Relaxed structures: GeO2

In GeO2, one Ge atom in 8 was replaced by Ni, Cu or Se. All runs used one cell of 24 atoms, in which the atoms and the lattice relaxed.

GeO2 (P41212), relaxed in CAM-B3LYP:
{"group": "P4_12_12", "cell": {"a": 5.121, "c": 7.253}, "sites": [["Ge", "4a", 0.1856, 0.1856, 0], ["O", "8b", 0.1415, 0.7688, 0.4469]]}

Ni substituting for Ge in GeO2 (P41212), 1 in 8, spin-polarized, relaxed in HSE06:
{"group": "C2", "cell": {"a": 16.059, "b": 7.231, "c": 7.235, "beta": 116.66}, "sites": [["Ge", "2b", 0, 0.3163, 0.5], ["Ge", "4c", 0.1244, 0.4975, 0.9397], ["Ge", "4c", 0.1252, 0.0012, 0.4444], ["Ge", "4c", 0.2497, 0.1828, 0.2497], ["Ni", "2a", 0, 0.8211, 0], ["O", "4c", 0.0225, 0.9632, 0.2178], ["O", "4c", 0.0236, 0.4582, 0.7123], ["O", "4c", 0.1008, 0.6855, 0.062], ["O", "4c", 0.1014, 0.19, 0.5633], ["O", "4c", 0.1489, 0.3088, 0.1058], ["O", "4c", 0.1504, 0.813, 0.611], ["O", "4c", 0.2247, 0.5394, 0.9113], ["O", "4c", 0.2251, 0.0418, 0.4141]]}

Ni substituting for Ge in GeO2 (P41212), 1 in 8, spin-polarized, relaxed in PBEsol:
{"group": "C2", "cell": {"a": 15.904, "b": 7.078, "c": 7.091, "beta": 116.3}, "sites": [["Ge", "2b", 0, 0.3235, 0.5], ["Ge", "4c", 0.1242, 0.4973, 0.947], ["Ge", "4c", 0.1254, 0.0011, 0.4525], ["Ge", "4c", 0.2497, 0.1747, 0.2496], ["Ni", "2a", 0, 0.8314, 0], ["O", "4c", 0.0191, 0.9764, 0.2226], ["O", "4c", 0.0197, 0.4696, 0.716], ["O", "4c", 0.104, 0.6934, 0.0757], ["O", "4c", 0.1055, 0.198, 0.5794], ["O", "4c", 0.1448, 0.3006, 0.1138], ["O", "4c", 0.1466, 0.8051, 0.6199], ["O", "4c", 0.2287, 0.5264, 0.9229], ["O", "4c", 0.2295, 0.0298, 0.4267]]}

Ni substituting for Ge in GeO2 (P41212), 1 in 8, spin-polarized, relaxed in r2SCAN:
{"group": "C2", "cell": {"a": 15.766, "b": 7.066, "c": 7.078, "beta": 116.51}, "sites": [["Ge", "2b", 0, 0.326, 0.5], ["Ge", "4c", 0.1243, 0.4973, 0.9492], ["Ge", "4c", 0.1253, 0.001, 0.4544], ["Ge", "4c", 0.2496, 0.1727, 0.2495], ["Ni", "2a", 0, 0.8322, 0], ["O", "4c", 0.0188, 0.9762, 0.2231], ["O", "4c", 0.02, 0.4703, 0.7162], ["O", "4c", 0.1046, 0.6932, 0.0774], ["O", "4c", 0.1052, 0.1982, 0.5786], ["O", "4c", 0.1449, 0.3005, 0.1135], ["O", "4c", 0.1469, 0.8052, 0.6201], ["O", "4c", 0.2285, 0.5265, 0.9227], ["O", "4c", 0.229, 0.0297, 0.4259]]}

Ni substituting for Ge in GeO2 (P41212), 1 in 8, spin-polarized, relaxed in r2SCAN+rVV10:
{"group": "C2", "cell": {"a": 15.488, "b": 6.938, "c": 6.953, "beta": 116.47}, "sites": [["Ge", "2b", 0, 0.3337, 0.5], ["Ge", "4c", 0.1242, 0.4978, 0.9572], ["Ge", "4c", 0.1251, 0.0004, 0.4616], ["Ge", "4c", 0.2494, 0.165, 0.2492], ["Ni", "2a", 0, 0.8403, 0], ["O", "4c", 0.016, 0.9843, 0.2265], ["O", "4c", 0.0175, 0.479, 0.7195], ["O", "4c", 0.1072, 0.6995, 0.0891], ["O", "4c", 0.1079, 0.2044, 0.5887], ["O", "4c", 0.1421, 0.295, 0.1198], ["O", "4c", 0.1442, 0.7986, 0.6257], ["O", "4c", 0.2313, 0.5185, 0.9322], ["O", "4c", 0.2314, 0.0205, 0.4338]]}

Ni substituting for Ge in GeO2 (P41212), 1 in 8, spin-polarized, relaxed in CAM-B3LYP:
{"group": "C2", "cell": {"a": 16.116, "b": 7.267, "c": 7.264, "beta": 116.71}, "sites": [["Ge", "2b", 0, 0.3144, 0.5], ["Ge", "4c", 0.1243, 0.4979, 0.9384], ["Ge", "4c", 0.1248, 0.0008, 0.4416], ["Ge", "4c", 0.2498, 0.1846, 0.2498], ["Ni", "2a", 0, 0.8191, 0], ["O", "4c", 0.023, 0.9597, 0.2165], ["O", "4c", 0.0252, 0.4548, 0.7119], ["O", "4c", 0.0992, 0.6837, 0.0581], ["O", "4c", 0.0998, 0.1876, 0.5579], ["O", "4c", 0.1506, 0.3116, 0.1047], ["O", "4c", 0.1517, 0.8143, 0.6077], ["O", "4c", 0.2231, 0.0443, 0.4091], ["O", "4c", 0.2232, 0.544, 0.9086]]}

Cu substituting for Ge in GeO2 (P41212), 1 in 8, spin-polarized, relaxed in HSE06:
{"group": "C2", "cell": {"a": 16.11, "b": 7.199, "c": 7.188, "beta": 116.38}, "sites": [["Cu", "2a", 0, 0.8209, 0], ["Ge", "2b", 0, 0.3186, 0.5], ["Ge", "4c", 0.1245, 0.4976, 0.942], ["Ge", "4c", 0.1254, 0.0004, 0.4454], ["Ge", "4c", 0.2496, 0.181, 0.249], ["O", "4c", 0.0214, 0.9682, 0.2209], ["O", "4c", 0.024, 0.461, 0.7139], ["O", "4c", 0.1008, 0.1909, 0.5631], ["O", "4c", 0.1032, 0.6868, 0.069], ["O", "4c", 0.1489, 0.3068, 0.1069], ["O", "4c", 0.1508, 0.8112, 0.6126], ["O", "4c", 0.2248, 0.5369, 0.9131], ["O", "4c", 0.2252, 0.0395, 0.4152]]}

Cu substituting for Ge in GeO2 (P41212), 1 in 8, spin-polarized, relaxed in PBEsol:
{"group": "C2", "cell": {"a": 15.928, "b": 7.063, "c": 7.052, "beta": 116.03}, "sites": [["Cu", "2a", 0, 0.8342, 0], ["Ge", "2b", 0, 0.3247, 0.5], ["Ge", "4c", 0.1239, 0.4975, 0.9487], ["Ge", "4c", 0.1255, 0.0004, 0.4535], ["Ge", "4c", 0.2494, 0.1737, 0.2484], ["O", "4c", 0.0183, 0.9779, 0.2279], ["O", "4c", 0.0198, 0.4705, 0.7175], ["O", "4c", 0.1052, 0.6952, 0.0786], ["O", "4c", 0.1052, 0.1988, 0.5797], ["O", "4c", 0.1446, 0.2993, 0.1147], ["O", "4c", 0.1472, 0.8042, 0.6218], ["O", "4c", 0.2285, 0.525, 0.9246], ["O", "4c", 0.2294, 0.028, 0.4266]]}

Cu substituting for Ge in GeO2 (P41212), 1 in 8, spin-polarized, relaxed in r2SCAN:
{"group": "C2", "cell": {"a": 15.801, "b": 7.039, "c": 7.038, "beta": 116.23}, "sites": [["Cu", "2a", 0, 0.8339, 0], ["Ge", "2b", 0, 0.3278, 0.5], ["Ge", "4c", 0.1242, 0.4981, 0.9512], ["Ge", "4c", 0.1254, 0.9999, 0.4552], ["Ge", "4c", 0.2492, 0.1715, 0.2481], ["O", "4c", 0.018, 0.9776, 0.2276], ["O", "4c", 0.0204, 0.4723, 0.7178], ["O", "4c", 0.1047, 0.199, 0.5783], ["O", "4c", 0.1062, 0.6953, 0.082], ["O", "4c", 0.1447, 0.2992, 0.1146], ["O", "4c", 0.1475, 0.8036, 0.622], ["O", "4c", 0.2286, 0.5252, 0.9251], ["O", "4c", 0.2287, 0.0275, 0.4257]]}

Cu substituting for Ge in GeO2 (P41212), 1 in 8, spin-polarized, relaxed in r2SCAN+rVV10:
{"group": "C2", "cell": {"a": 15.53, "b": 6.909, "c": 6.911, "beta": 116.19}, "sites": [["Cu", "2a", 0, 0.843, 0], ["Ge", "2b", 0, 0.3354, 0.5], ["Ge", "4c", 0.124, 0.4987, 0.9592], ["Ge", "4c", 0.1252, 0.9992, 0.4625], ["Ge", "4c", 0.249, 0.1637, 0.2474], ["O", "4c", 0.0151, 0.9851, 0.2317], ["O", "4c", 0.0178, 0.4807, 0.7213], ["O", "4c", 0.1073, 0.205, 0.5887], ["O", "4c", 0.1087, 0.7022, 0.0931], ["O", "4c", 0.1419, 0.2936, 0.1207], ["O", "4c", 0.1449, 0.7968, 0.6276], ["O", "4c", 0.2311, 0.0184, 0.4334], ["O", "4c", 0.2312, 0.5173, 0.9349]]}

Cu substituting for Ge in GeO2 (P41212), 1 in 8, spin-polarized, relaxed in CAM-B3LYP:
{"group": "C2", "cell": {"a": 16.158, "b": 7.232, "c": 7.22, "beta": 116.46}, "sites": [["Cu", "2a", 0, 0.8184, 0], ["Ge", "2b", 0, 0.3173, 0.5], ["Ge", "4c", 0.1244, 0.4982, 0.9409], ["Ge", "4c", 0.1252, 0.0002, 0.4434], ["Ge", "4c", 0.2496, 0.1824, 0.2488], ["O", "4c", 0.0219, 0.9651, 0.2194], ["O", "4c", 0.0254, 0.458, 0.7134], ["O", "4c", 0.0993, 0.1887, 0.558], ["O", "4c", 0.1021, 0.6852, 0.066], ["O", "4c", 0.1504, 0.3091, 0.1053], ["O", "4c", 0.1521, 0.8126, 0.6097], ["O", "4c", 0.2233, 0.5409, 0.9103], ["O", "4c", 0.2234, 0.0418, 0.4103]]}

Se substituting for Ge in GeO2 (P41212), 1 in 8, relaxed in HSE06:
{"group": "C2", "cell": {"a": 16.55, "b": 6.728, "c": 7.294, "beta": 112.81}, "sites": [["Ge", "2b", 0, 0.6796, 0.5], ["Ge", "4c", 0.1233, 0.0132, 0.8212], ["Ge", "4c", 0.1378, 0.4716, 0.3347], ["Ge", "4c", 0.2454, 0.8205, 0.2402], ["O", "4c", 0.0273, 0.0757, 0.8603], ["O", "4c", 0.0388, 0.5289, 0.3585], ["O", "4c", 0.09, 0.8159, 0.6559], ["O", "4c", 0.1175, 0.2518, 0.1982], ["O", "4c", 0.152, 0.2117, 0.7074], ["O", "4c", 0.1566, 0.6643, 0.1942], ["O", "4c", 0.2183, 0.9615, 0.0247], ["O", "4c", 0.2325, 0.4701, 0.5513], ["Se", "2a", 0, 0.2499, 0]]}

Se substituting for Ge in GeO2 (P41212), 1 in 8, relaxed in PBEsol:
{"group": "C2", "cell": {"a": 16.481, "b": 6.576, "c": 7.124, "beta": 112.18}, "sites": [["Ge", "2b", 0, 0.6707, 0.5], ["Ge", "4c", 0.1238, 0.0119, 0.8144], ["Ge", "4c", 0.1382, 0.472, 0.3287], ["Ge", "4c", 0.2455, 0.8293, 0.2398], ["O", "4c", 0.0238, 0.0613, 0.8482], ["O", "4c", 0.0346, 0.5152, 0.3441], ["O", "4c", 0.0949, 0.8057, 0.6462], ["O", "4c", 0.1214, 0.245, 0.1888], ["O", "4c", 0.1493, 0.2201, 0.6931], ["O", "4c", 0.1527, 0.6761, 0.1824], ["O", "4c", 0.2232, 0.9711, 0.017], ["O", "4c", 0.2347, 0.485, 0.5467], ["Se", "2a", 0, 0.244, 0]]}

Se substituting for Ge in GeO2 (P41212), 1 in 8, relaxed in r2SCAN:
{"group": "C2", "cell": {"a": 16.376, "b": 6.566, "c": 7.18, "beta": 112.43}, "sites": [["Ge", "2b", 0, 0.6706, 0.5], ["Ge", "4c", 0.124, 0.0123, 0.8148], ["Ge", "4c", 0.1385, 0.4714, 0.3291], ["Ge", "4c", 0.2453, 0.8306, 0.24], ["O", "4c", 0.0249, 0.0632, 0.852], ["O", "4c", 0.036, 0.5169, 0.3486], ["O", "4c", 0.0938, 0.8077, 0.6485], ["O", "4c", 0.1215, 0.2449, 0.1919], ["O", "4c", 0.1499, 0.2194, 0.6966], ["O", "4c", 0.1536, 0.6741, 0.1854], ["O", "4c", 0.2222, 0.97, 0.019], ["O", "4c", 0.2345, 0.4824, 0.5473], ["Se", "2a", 0, 0.2436, 0]]}

Se substituting for Ge in GeO2 (P41212), 1 in 8, relaxed in r2SCAN+rVV10:
{"group": "C2", "cell": {"a": 16.178, "b": 6.419, "c": 7.091, "beta": 112.17}, "sites": [["Ge", "2b", 0, 0.6631, 0.5], ["Ge", "4c", 0.1245, 0.0118, 0.8097], ["Ge", "4c", 0.1389, 0.4709, 0.324], ["Ge", "4c", 0.245, 0.8399, 0.2398], ["O", "4c", 0.0234, 0.0535, 0.8469], ["O", "4c", 0.0338, 0.508, 0.3409], ["O", "4c", 0.0966, 0.8015, 0.6424], ["O", "4c", 0.124, 0.2388, 0.186], ["O", "4c", 0.1483, 0.2264, 0.6891], ["O", "4c", 0.1513, 0.6816, 0.1785], ["O", "4c", 0.2251, 0.9763, 0.0142], ["O", "4c", 0.236, 0.491, 0.5428], ["Se", "2a", 0, 0.2378, 0]]}

Se substituting for Ge in GeO2 (P41212), 1 in 8, relaxed in CAM-B3LYP:
{"group": "C2", "cell": {"a": 16.591, "b": 6.759, "c": 7.343, "beta": 112.88}, "sites": [["Ge", "2b", 0, 0.6816, 0.5], ["Ge", "4c", 0.123, 0.0131, 0.8225], ["Ge", "4c", 0.1379, 0.4715, 0.3372], ["Ge", "4c", 0.2453, 0.8187, 0.2398], ["O", "4c", 0.0287, 0.0792, 0.8638], ["O", "4c", 0.0403, 0.5325, 0.363], ["O", "4c", 0.0881, 0.8186, 0.6579], ["O", "4c", 0.1163, 0.2542, 0.2009], ["O", "4c", 0.1532, 0.2095, 0.7123], ["O", "4c", 0.158, 0.6615, 0.1989], ["O", "4c", 0.2164, 0.958, 0.0257], ["O", "4c", 0.2316, 0.4668, 0.5532], ["Se", "2a", 0, 0.2515, 0]]}
